Relaxed structures: HfZrTiO6

In HfZrTiO6, every Ti atom was replaced by Si, Ge, Sn or Ta. Each began in the structure of HfZrTiO6, and the atoms and the lattice relaxed within its symmetry.

HfZrTiO6 (P3m1), unstable to distortion according to a learned potential, relaxed in PBE (GPAW):
{"group": "P3m1", "cell": {"a": 3.567, "c": 8.593}, "sites": [["Hf", "1c", "2/3", "1/3", 0.3416], ["O", "1a", 0, 0, 0.4288], ["O", "1a", 0, 0, 0.9043], ["O", "1b", "1/3", "2/3", 0.2551], ["O", "1b", "1/3", "2/3", 0.7391], ["O", "1c", "2/3", "1/3", 0.0798], ["O", "1c", "2/3", "1/3", 0.5942], ["Ti", "1a", 0, 0, 0.6662], ["Zr", "1b", "1/3", "2/3", 0.9909]]}

HfZrSiO6 (P3m1), held on the lattice of HfZrTiO6, relaxed in PBE (GPAW):
{"group": "P3m1", "cell": {"a": 3.567, "c": 8.593}, "sites": [["Hf", "1c", "2/3", "1/3", 0.3568], ["O", "1a", 0, 0, 0.4539], ["O", "1a", 0, 0, 0.8784], ["O", "1b", "1/3", "2/3", 0.2679], ["O", "1b", "1/3", "2/3", 0.7298], ["O", "1c", "2/3", "1/3", 0.0679], ["O", "1c", "2/3", "1/3", 0.6045], ["Si", "1a", 0, 0, 0.6661], ["Zr", "1b", "1/3", "2/3", 0.9746]]}
